Relaxed structures from a DFT study of Te on C's site in C (Fd-3m)

They can include metastable forms and reference structures, such as a clean host or a free molecule. Learned potentials proposed many of the starting structures, and made any amorphous part.

A periodic cell (C127Te, charge -2), relaxed in DD-RSH-CAM:
128
Lattice="7.1195 -7.1195 0 7.1195 0 7.1195 0 -7.1195 7.1195" pbc="T T T"
C 4.924 -3.975 1.349
C 3.176 -2.261 1.322
C 1.489 -0.589 1.438
C 6.604 -5.67 1.452
C 4.039 -4.908 2.221
C 2.264 -3.141 2.219
C 7.616 -8.514 2.255
C 5.786 -6.662 2.263
C 6.718 -7.575 3.116
C 4.92 -5.799 3.135
C 8.499 -5.811 3.111
C 3.152 -4.035 3.104
C 6.727 -4.013 3.126
C 1.368 -2.261 3.125
C 4.935 -2.297 3.065
C 3.157 -0.467 3.112
C 7.61 -10.243 4
C 5.826 -8.466 4.001
C 9.375 -8.489 4.001
C 4.047 -6.685 4
C 7.608 -6.693 4.004
C 2.268 -4.908 3.994
C 5.825 -4.908 4.01
C 4.034 -3.159 3.99
C 4.789 -0.69 4.754
C 6.722 -9.35 4.892
C 4.94 -7.577 4.891
C 8.501 -7.583 4.891
C 3.184 -5.8 4.872
C 6.721 -5.802 4.894
C 10.298 -5.818 4.902
C 1.398 -3.975 4.877
C 4.943 -4.021 4.896
C 8.507 -4.035 4.889
C 3.11 -2.3 4.887
C 6.732 -2.261 4.877
C 7.679 -11.919 5.742
C 11.083 -8.567 5.741
C 2.313 -6.664 5.74
C 5.715 -0.394 5.679
C 9.378 -10.258 5.774
C 5.832 -10.231 5.785
C 4.049 -8.466 5.78
C 7.61 -8.465 5.783
C 5.829 -6.69 5.784
C 9.394 -6.697 5.781
C 4.056 -4.91 5.78
C 7.611 -4.917 5.784
C 5.83 -3.136 5.786
C 10.292 -7.59 6.646
C 1.497 -5.677 6.556
C 8.524 -2.268 6.644
C 6.737 -11.092 6.688
C 4.94 -9.351 6.674
C 8.505 -9.352 6.673
C 3.168 -7.576 6.671
C 6.721 -7.578 6.674
C 4.942 -5.802 6.674
C 8.503 -5.805 6.671
C 12.055 -5.646 6.727
C 3.168 -4.018 6.68
C 6.718 -4.027 6.67
C 10.276 -4.013 6.664
C 4.915 -2.271 6.679
Te 7.288 -14.168 7.246
C 11.193 -6.683 7.533
C 9.405 -12.018 7.553
C 5.787 -11.92 7.632
C 11.162 -10.271 7.561
C 4.046 -10.244 7.565
C 7.614 -10.227 7.57
C 2.307 -8.516 7.572
C 5.829 -8.465 7.566
C 9.395 -8.465 7.558
C 12.867 -8.494 7.608
C 4.051 -6.694 7.564
C 7.609 -6.691 7.565
C 5.829 -4.917 7.565
C 9.387 -4.911 7.558
C 7.6 -3.134 7.552
C 10.278 -9.365 8.45
C 10.279 -5.799 8.443
C 8.494 -4.024 8.446
C 8.498 -11.139 8.452
C 6.72 -9.352 8.46
C 4.939 -7.583 8.456
C 8.5 -7.58 8.454
C 12.03 -7.581 8.465
C 3.159 -5.812 8.453
C 6.718 -5.806 8.457
C 4.935 -4.036 8.459
C 6.693 -2.267 8.466
C 5.819 -10.257 9.336
C 9.386 -10.253 9.341
C 12.944 -10.263 9.348
C 4.047 -8.489 9.332
C 11.151 -8.462 9.345
C 9.385 -6.686 9.339
C 7.603 -4.911 9.341
C 9.395 -13.837 9.35
C 7.597 -12.012 9.365
C 11.169 -12.047 9.352
C 7.603 -8.465 9.352
C 5.826 -6.697 9.352
C 10.282 -11.147 10.234
C 8.498 -9.365 10.232
C 12.055 -9.356 10.228
C 6.692 -7.588 10.249
C 10.277 -7.58 10.227
C 8.491 -5.801 10.233
C 6.711 -4.011 10.227
C 4.949 -5.819 10.254
C 5.785 -8.562 11.047
C 11.158 -13.856 11.119
C 9.397 -12.046 11.124
C 12.957 -11.996 11.117
C 7.608 -10.268 11.123
C 11.167 -10.242 11.12
C 9.395 -8.463 11.104
C 7.583 -6.682 11.149
C 12.059 -11.118 12.011
C 10.279 -9.358 12.007
C 8.52 -7.583 11.984
C 6.78 -5.647 12.012
C 7.671 -8.494 12.83
C 11.162 -11.995 12.912
C 9.397 -10.266 12.899
C 13.105 -13.381 13.053

A periodic cell (C127Te), relaxed in DD-RSH-CAM:
128
Lattice="7.1195 -7.1195 0 7.1195 0 7.1195 0 -7.1195 7.1195" pbc="T T T"
C 4.851 -3.955 1.345
C 3.135 -2.244 1.33
C 1.53 -0.599 1.482
C 6.463 -5.502 1.606
C 3.983 -4.88 2.237
C 2.222 -3.119 2.229
C 7.583 -8.484 2.257
C 5.727 -6.625 2.297
C 6.679 -7.545 3.121
C 8.45 -5.776 3.131
C 3.105 -4.001 3.117
C 1.334 -2.245 3.138
C 4.89 -2.217 3.113
C 3.133 -0.437 3.135
C 4.851 -5.769 3.161
C 6.675 -3.956 3.16
C 7.565 -10.231 4.007
C 9.34 -8.454 4.013
C 5.786 -8.447 4.007
C 3.996 -6.665 4.014
C 7.562 -6.666 4.014
C 2.221 -4.888 4.001
C 5.771 -4.88 4.026
C 3.997 -3.111 4.007
C 6.676 -9.338 4.897
C 4.897 -7.558 4.897
C 8.454 -7.56 4.9
C 3.133 -5.785 4.878
C 6.672 -5.778 4.902
C 10.236 -5.783 4.898
C 1.335 -3.977 4.875
C 4.89 -4.005 4.901
C 8.454 -4.004 4.897
C 6.675 -2.266 4.854
C 3.105 -2.221 4.897
C 4.851 -0.453 4.853
C 7.583 -11.977 5.757
C 5.786 -10.227 5.789
C 9.341 -10.222 5.785
C 4.011 -8.451 5.785
C 11.103 -8.461 5.777
C 7.563 -8.448 5.788
C 2.272 -6.657 5.752
C 5.785 -6.67 5.788
C 9.342 -6.671 5.788
C 4.008 -4.889 5.787
C 7.562 -4.894 5.788
C 5.771 -3.132 5.777
C 6.463 -0.721 6.408
C 1.53 -5.623 6.532
C 6.678 -11.109 6.69
C 4.897 -9.339 6.678
C 8.454 -9.335 6.678
C 3.133 -7.56 6.677
C 6.675 -7.559 6.677
C 10.231 -7.563 6.675
C 4.9 -5.78 6.676
C 8.455 -5.782 6.677
C 12.013 -5.793 6.687
C 3.135 -3.978 6.684
C 6.672 -4.009 6.673
C 10.236 -4.005 6.678
C 4.851 -2.268 6.669
C 8.452 -2.243 6.67
C 12.845 -8.525 7.525
Te 7.398 -13.79 7.567
C 9.394 -11.968 7.557
C 5.726 -11.936 7.609
C 3.996 -10.224 7.57
C 7.563 -10.219 7.572
C 11.116 -10.237 7.563
C 2.275 -8.493 7.576
C 5.785 -8.448 7.567
C 9.342 -8.448 7.567
C 4.013 -6.671 7.567
C 7.563 -6.671 7.567
C 11.116 -6.671 7.567
C 5.785 -4.894 7.566
C 9.342 -4.894 7.567
C 7.563 -3.123 7.562
C 12.013 -7.549 8.446
C 6.678 -2.232 8.443
C 8.452 -11.099 8.464
C 6.672 -9.332 8.46
C 10.236 -9.337 8.456
C 4.9 -7.561 8.457
C 8.455 -7.56 8.457
C 3.133 -5.781 8.456
C 6.675 -5.782 8.456
C 10.231 -5.779 8.458
C 4.897 -4.002 8.456
C 8.454 -4.007 8.456
C 11.13 -12.01 9.349
C 9.346 -10.222 9.349
C 12.905 -10.234 9.345
C 4.008 -8.453 9.347
C 7.562 -8.448 9.346
C 11.125 -8.446 9.344
C 5.785 -6.672 9.345
C 9.342 -6.67 9.346
C 7.562 -4.894 9.345
C 9.391 -13.804 9.382
C 7.54 -11.928 9.425
C 5.771 -10.21 9.356
C 10.237 -11.12 10.237
C 8.454 -9.338 10.236
C 12.02 -9.338 10.234
C 6.672 -7.564 10.231
C 10.236 -7.559 10.235
C 4.897 -5.783 10.237
C 8.454 -5.782 10.234
C 6.676 -4.003 10.236
C 11.115 -13.796 11.119
C 9.345 -12.01 11.131
C 12.905 -12.014 11.126
C 7.558 -10.231 11.126
C 11.127 -10.231 11.127
C 5.771 -8.462 11.107
C 9.345 -8.451 11.122
C 7.562 -6.676 11.119
C 12.02 -11.124 12.019
C 10.238 -9.341 12.016
C 8.45 -7.566 12.003
C 6.679 -5.796 12.013
C 12.847 -13.837 12.837
C 7.54 -8.533 12.827
C 11.125 -12.015 12.909
C 9.346 -10.239 12.904

A periodic cell (C127Te, charge -1, atomic moments summing to 0.6 μB), relaxed in r2SCAN:
128
Lattice="7.1195 -7.1195 0 7.1195 0 7.1195 0 -7.1195 7.1195" pbc="T T T"
C 4.87 -3.994 1.272
C 3.107 -2.234 1.286
C 1.429 -0.557 1.41
C 7.573 -8.503 2.226
C 5.732 -6.766 2.247
C 3.998 -4.902 2.17
C 2.213 -3.124 2.182
C 6.735 -4.761 2.308
C 6.653 -7.595 3.103
C 4.872 -5.799 3.078
C 8.587 -5.836 3.086
C 3.108 -4.009 3.063
C 1.324 -2.251 3.092
C 4.83 -2.177 3.072
C 3.143 -0.461 3.087
C 6.449 -3.838 3.235
C 7.555 -6.657 3.944
C 2.213 -4.891 3.948
C 7.553 -10.232 3.961
C 5.772 -8.464 3.981
C 9.329 -8.453 3.969
C 3.973 -6.676 3.962
C 5.681 -4.858 4.043
C 3.963 -3.101 3.972
C 3.107 -5.787 4.839
C 6.653 -5.761 4.844
C 1.323 -3.982 4.823
C 8.426 -4.006 4.84
C 4.856 -0.435 4.832
C 6.658 -9.341 4.853
C 4.875 -7.563 4.854
C 8.437 -7.556 4.852
C 10.225 -5.775 4.854
C 4.83 -4.001 4.895
C 3.085 -2.216 4.857
C 6.653 -2.209 4.862
C 7.574 -11.967 5.69
C 5.772 -10.213 5.729
C 9.329 -10.223 5.739
C 7.548 -8.45 5.743
C 11.094 -8.45 5.743
C 3.981 -8.449 5.744
C 2.217 -6.659 5.723
C 5.772 -6.67 5.735
C 9.327 -6.668 5.741
C 3.983 -4.886 5.747
C 7.544 -4.891 5.737
C 5.752 -3.113 5.753
C 1.431 -5.664 6.516
C 6.521 -0.541 6.532
C 6.654 -11.091 6.599
C 4.875 -9.339 6.629
C 8.437 -9.341 6.637
C 3.096 -7.559 6.634
C 6.66 -7.564 6.63
C 10.214 -7.558 6.635
C 4.887 -5.784 6.626
C 8.437 -5.781 6.628
C 11.969 -5.757 6.597
C 3.143 -3.986 6.612
C 6.657 -4.003 6.631
C 10.205 -3.998 6.622
C 4.857 -2.241 6.638
C 8.428 -2.218 6.636
C 5.734 -11.949 7.429
C 9.431 -11.968 7.451
C 3.973 -10.232 7.516
C 7.555 -10.249 7.536
C 11.113 -10.231 7.517
C 2.217 -8.47 7.533
C 5.772 -8.459 7.522
C 9.326 -8.452 7.524
C 12.836 -8.496 7.511
C 4.009 -6.68 7.514
C 7.548 -6.674 7.518
C 11.104 -6.667 7.524
C 5.772 -4.895 7.519
C 9.324 -4.894 7.517
C 7.545 -3.117 7.522
Te 7.193 -13.452 7.859
C 8.589 -11.108 8.357
C 6.653 -9.349 8.432
C 10.226 -9.338 8.418
C 4.888 -7.568 8.409
C 8.436 -7.564 8.412
C 11.968 -7.596 8.434
C 3.145 -5.799 8.394
C 6.662 -5.785 8.409
C 10.217 -5.783 8.41
C 4.887 -4.004 8.409
C 8.44 -4.007 8.409
C 6.662 -2.235 8.412
C 7.984 -12.165 9.148
C 9.429 -13.861 9.345
C 11.124 -12.015 9.297
C 9.362 -10.222 9.294
C 12.889 -10.236 9.302
C 5.679 -10.15 9.335
C 7.544 -8.455 9.302
C 11.09 -8.464 9.304
C 3.982 -8.445 9.306
C 5.772 -6.673 9.298
C 9.324 -6.675 9.299
C 7.548 -4.894 9.298
C 10.239 -11.12 10.193
C 8.426 -9.353 10.187
C 12 -9.344 10.195
C 6.658 -7.562 10.19
C 10.206 -7.568 10.195
C 4.888 -5.784 10.189
C 8.44 -5.783 10.187
C 6.662 -4.004 10.19
C 11.112 -13.795 11.081
C 9.361 -12.018 11.091
C 12.889 -12.01 11.078
C 7.517 -10.21 11.102
C 11.114 -10.231 11.081
C 9.313 -8.457 11.082
C 5.751 -8.439 11.079
C 7.545 -6.671 11.076
C 12 -11.116 11.968
C 10.213 -9.343 11.969
C 8.428 -7.557 11.974
C 6.662 -5.781 11.959
C 12.836 -13.801 12.816
C 11.09 -12.008 12.847
C 9.312 -10.23 12.854
C 7.525 -8.451 12.861
